Crystal record: Ir2Ag3 (R-3m)

This crystal was modelled from Pt2Ag3 (R-3m) by replacing Pt by Ir.

How was it computed?
Structure relaxed by r2SCAN in the program VASP. Relaxed separately: PBEsol (VASP) and the machine-learned potential SevenNet-l3i5.

Computing times, on virtual CPUs of a shared Intel Xeon server
Method | k-points | One run
r2SCAN (VASP) | 16×16×16 | 3.9 min on 8 CPUs
PBEsol (VASP) | 16×16×16 | 2.2 min on 2 CPUs
SevenNet-l3i5 | n/a | under 1 s on 1 CPU
One run is the wall time to compute the 5-atom cell from scratch, at fixed geometry with those k-points, plus any analysis of its bands, orbitals and charges, which differs between methods.

The density of states is a broadened average over interpolated bands, and can be 20% or more from the value at the Fermi level itself.

What does the calculation predict?
Property | r2SCAN | PBEsol | SevenNet-l3i5
Formation energy (eV/atom) | 0.286 | 0.288 | 0.321
Volume per atom (Å³) | 15.79 | 15.35 | 16.46
Bulk modulus (GPa) | n/a | n/a | 152
Density of states at E_F (states/eV per atom) | 0.87 | 0.94 | n/a

It has no band gap in r2SCAN, and the states at the Fermi level are mainly Ir d.

What is known of its stability?
At 0 K, SevenNet-l3i5 finds no imaginary vibration in a supercell of 80 atoms. In r2SCAN it is unstable against its elements.

Where are the atoms?
The crystal is trigonal (R-3m). Its primitive cell in extended XYZ format, in Å:
5
Lattice="1.38 2.3903 0 -1.38 2.3903 0 0 -1.5935 11.9656" pbc="T T T"
Ag 0 0 0
Ag 0 0 7.198
Ag 0 3.187 4.768
Ir 0 1.594 2.384
Ir 0 1.594 9.582